Relaxed structures: Ga2AlPAs2

Films of Ga2AlPAs2 with (11-20) faces were cut to different thicknesses. Each has the bulk's composition, and bare surfaces. Indices refer to the conventional cell of the ordered crystal (P3m1). The in-plane lattice was held at the bulk's, and all atoms relaxed.

The (11-20) surface of Ga2AlPAs2 (P3m1), 4.0 Å film, relaxed in PBEsol (VASP):
12
Lattice="9.6897 0 0 0 6.8529 0 0 0 14.9784" pbc="T T F"
As 8.744 1.326 6.218
As 2.315 3.614 6.212
P 5.518 5.879 6.377
Ga 0.121 3.278 7.21
Ga 3.382 5.543 7.232
Al 6.568 0.919 7.253
Ga 3.382 2.117 7.747
Al 6.568 4.346 7.725
Ga 0.121 6.705 7.769
P 5.518 2.452 8.602
As 2.315 0.187 8.767
As 8.744 4.752 8.76

The (11-20) surface of Ga2AlPAs2 (P3m1), 5.9 Å film, relaxed in PBEsol (VASP):
18
Lattice="9.6897 0 0 0 6.8529 0 0 0 16.9567" pbc="T T F"
As 8.862 1.107 6.218
As 2.486 3.394 6.227
P 5.65 5.722 6.374
Ga 0.134 3.246 6.837
Al 6.534 0.962 6.923
Ga 3.39 5.548 6.872
As 2.294 0.187 8.478
Ga 9.499 0.23 8.478
Ga 3.149 2.509 8.478
P 5.548 2.456 8.478
As 8.755 4.721 8.478
Al 6.271 4.762 8.478
Al 6.534 0.962 10.034
Ga 0.134 3.246 10.12
Ga 3.39 5.548 10.085
P 5.65 5.722 10.583
As 8.862 1.107 10.739
As 2.486 3.394 10.73

The (11-20) surface of Ga2AlPAs2 (P3m1), 7.9 Å film, relaxed in PBEsol (VASP):
24
Lattice="9.6897 0 0 0 6.8529 0 0 0 18.9351" pbc="T T F"
As 8.866 1.106 6.193
As 2.474 3.397 6.192
P 5.655 5.724 6.377
Ga 0.158 3.198 6.929
Ga 3.423 5.491 6.962
Al 6.589 0.909 7.053
Ga 9.596 0.131 8.337
Ga 3.199 2.42 8.343
Al 6.312 4.686 8.387
As 2.357 0.122 8.532
P 5.574 2.406 8.544
As 8.78 4.673 8.526
As 8.78 1.247 10.409
As 2.357 3.549 10.403
P 5.574 5.833 10.392
Al 6.312 1.259 10.548
Ga 9.596 3.558 10.598
Ga 3.199 5.847 10.592
Al 6.589 4.336 11.882
Ga 3.423 2.065 11.973
Ga 0.158 6.625 12.006
P 5.655 2.297 12.558
As 8.866 4.533 12.743
As 2.474 6.824 12.743
